Relaxed structures: Cd2Hg3Se2Te3

In Cd2Hg3Se2Te3, a fraction x of the Te atoms was replaced by S. Every composition used one cell of 20 atoms with 6 of these sites, and the atoms and the lattice relaxed.

Cd2Hg3Se2Te3 (Cm), relaxed in PBEsol (VASP):
{"group": "Cm", "cell": {"a": 7.768, "b": 4.508, "c": 18.525, "beta": 97.89}, "sites": [["Cd", "2a", 0.1026, 0.5, 0.8092], ["Cd", "2a", 0.1998, 0, 0.6001], ["Hg", "2a", 0.2969, 0.5, 0.3914], ["Hg", "2a", 0.402, 0, 0.2047], ["Hg", "2a", 0.4978, 0.5, 0.9947], ["Se", "2a", 0.2495, 0.5, 0.247], ["Se", "2a", 0.4498, 0.5, 0.8495], ["Te", "2a", 0.052, 0.5, 0.6553], ["Te", "2a", 0.1493, 0, 0.4474], ["Te", "2a", 0.3502, 0, 0.0507]]}

Cd2Hg3Se2Te3 (Cm), relaxed in mBEEF (VASP):
{"group": "Cm", "cell": {"a": 7.821, "b": 4.546, "c": 18.637, "beta": 97.88}, "sites": [["Cd", "2a", 0.1028, 0.5, 0.8095], ["Cd", "2a", 0.1996, 0, 0.5993], ["Hg", "2a", 0.2964, 0.5, 0.3921], ["Hg", "2a", 0.4021, 0, 0.203], ["Hg", "2a", 0.4984, 0.5, 0.9975], ["Se", "2a", 0.2497, 0.5, 0.247], ["Se", "2a", 0.4506, 0.5, 0.8515], ["Te", "2a", 0.0519, 0.5, 0.6546], ["Te", "2a", 0.1483, 0, 0.4452], ["Te", "2a", 0.3501, 0, 0.0503]]}

Cd4Hg6Se4Te5S (Pm), relaxed in r2SCAN (VASP):
{"group": "Pm", "cell": {"a": 7.763, "b": 4.495, "c": 18.472, "beta": 97.89}, "sites": [["Cd", "1a", 0.3982, 0, 0.193], ["Cd", "1a", 0.8194, 0, 0.3894], ["Cd", "1b", 0.2728, 0.5, 0.3928], ["Cd", "1b", 0.8996, 0.5, 0.2038], ["Hg", "1a", 0.0006, 0, 0.0128], ["Hg", "1a", 0.2075, 0, 0.6133], ["Hg", "1a", 0.6056, 0, 0.7927], ["Hg", "1b", 0.0915, 0.5, 0.7977], ["Hg", "1b", 0.5044, 0.5, 0.0064], ["Hg", "1b", 0.6985, 0.5, 0.5963], ["S", "1b", 0.9454, 0.5, 0.3453], ["Se", "1a", 0.0483, 0, 0.1591], ["Se", "1a", 0.2521, 0, 0.7568], ["Se", "1b", 0.5547, 0.5, 0.1533], ["Se", "1b", 0.7494, 0.5, 0.7449], ["Te", "1a", 0.4508, 0, 0.3471], ["Te", "1a", 0.652, 0, 0.9485], ["Te", "1a", 0.8594, 0, 0.5446], ["Te", "1b", 0.148, 0.5, 0.9536], ["Te", "1b", 0.3418, 0.5, 0.5486]]}

Cd2Hg3Se2TeS2 (Pm), relaxed in mBEEF (VASP):
{"group": "Pm", "cell": {"a": 7.549, "b": 4.349, "c": 17.96, "beta": 98.12}, "sites": [["Cd", "1a", 0.4031, 0, 0.2], ["Cd", "1a", 0.7846, 0, 0.411], ["Cd", "1b", 0.3135, 0.5, 0.389], ["Cd", "1b", 0.8942, 0.5, 0.1903], ["Hg", "1a", 0.1812, 0, 0.6019], ["Hg", "1a", 0.6005, 0, 0.8044], ["Hg", "1a", 0.9999, 0, 0.9941], ["Hg", "1b", 0.109, 0.5, 0.8075], ["Hg", "1b", 0.4999, 0.5, 0.994], ["Hg", "1b", 0.7097, 0.5, 0.6081], ["S", "1a", 0.454, 0, 0.3462], ["S", "1a", 0.6519, 0, 0.9502], ["S", "1a", 0.844, 0, 0.5556], ["S", "1b", 0.1527, 0.5, 0.9511], ["Se", "1a", 0.0528, 0, 0.1449], ["Se", "1a", 0.2507, 0, 0.7529], ["Se", "1b", 0.5443, 0.5, 0.1452], ["Se", "1b", 0.7582, 0.5, 0.7564], ["Te", "1b", 0.3523, 0.5, 0.5486], ["Te", "1b", 0.9435, 0.5, 0.3487]]}

Cd4Hg6Se4TeS5 (Pm), relaxed in r2SCAN (VASP):
{"group": "Pm", "cell": {"a": 7.462, "b": 4.297, "c": 17.746, "beta": 98.06}, "sites": [["Cd", "1a", 0.3948, 0, 0.1903], ["Cd", "1a", 0.8224, 0, 0.4047], ["Cd", "1b", 0.2815, 0.5, 0.4108], ["Cd", "1b", 0.903, 0.5, 0.2071], ["Hg", "1a", 0.2005, 0, 0.6024], ["Hg", "1a", 0.6045, 0, 0.7998], ["Hg", "1a", 0.9929, 0, 0.9958], ["Hg", "1b", 0.0963, 0.5, 0.8074], ["Hg", "1b", 0.5013, 0.5, 0.9919], ["Hg", "1b", 0.6981, 0.5, 0.5901], ["S", "1a", 0.6497, 0, 0.9464], ["S", "1a", 0.8566, 0, 0.5497], ["S", "1b", 0.15, 0.5, 0.9529], ["S", "1b", 0.348, 0.5, 0.5548], ["S", "1b", 0.9501, 0.5, 0.3535], ["Se", "1a", 0.042, 0, 0.1493], ["Se", "1a", 0.2494, 0, 0.7532], ["Se", "1b", 0.5555, 0.5, 0.1448], ["Se", "1b", 0.7513, 0.5, 0.7447], ["Te", "1a", 0.4522, 0, 0.3506]]}

Cd2Hg3Se2S3 (Cm), relaxed in PBEsol (VASP):
{"group": "Cm", "cell": {"a": 7.302, "b": 4.225, "c": 17.407, "beta": 97.98}, "sites": [["Cd", "2a", 0.0967, 0.5, 0.7922], ["Cd", "2a", 0.2, 0, 0.6013], ["Hg", "2a", 0.0008, 0, 0.0017], ["Hg", "2a", 0.3033, 0.5, 0.4087], ["Hg", "2a", 0.3989, 0, 0.1957], ["S", "2a", 0.0483, 0.5, 0.6457], ["S", "2a", 0.1518, 0, 0.4542], ["S", "2a", 0.3499, 0, 0.0489], ["Se", "2a", 0.2517, 0.5, 0.2541], ["Se", "2a", 0.4487, 0.5, 0.8476]]}
